Relaxed structures: CrSBr

Sheets with different numbers of (001) layers were taken from layered CrSBr, stacked as in the bulk. Indices refer to the conventional cell of the ordered crystal (Pmmn). Each sheet stands free in vacuum, and its atoms and in-plane lattice relaxed.

CrSBr (Pmmn), spin-polarized, relaxed in LDA (CP2K):
{"group": "Pmmn", "origin": 2, "cell": {"a": 3.462, "b": 4.612, "c": 7.85}, "sites": [["Br", "2a", 0.25, 0.25, 0.3519], ["Cr", "2b", 0.25, 0.75, 0.873], ["S", "2a", 0.25, 0.25, 0.927]]}

A sheet of CrSBr (Pmmn), 1 layer, spin-polarized, relaxed in LDA (CP2K):
6
Lattice="3.454 0 0 0 4.6074 0 0 0 18.6012" pbc="T T F"
Br 0 0 6.531
Cr 1.727 0 8.3
S 1.727 2.304 8.73
S 0 0 9.871
Cr 0 2.304 10.301
Br 1.727 2.304 12.07

A sheet of CrSBr (Pmmn), 2 layers, spin-polarized, relaxed in LDA (CP2K):
12
Lattice="3.4581 0 0 0 4.6097 0 0 0 26.5861" pbc="T T F"
Br 0 0 6.596
Cr 1.729 0 8.364
S 1.729 2.305 8.791
S 0 0 9.935
Cr 0 2.305 10.361
Br 1.729 2.305 12.129
Br 0 0 14.457
Cr 1.729 0 16.225
S 1.729 2.305 16.651
S 0 0 17.795
Cr 0 2.305 18.222
Br 1.729 2.305 19.99
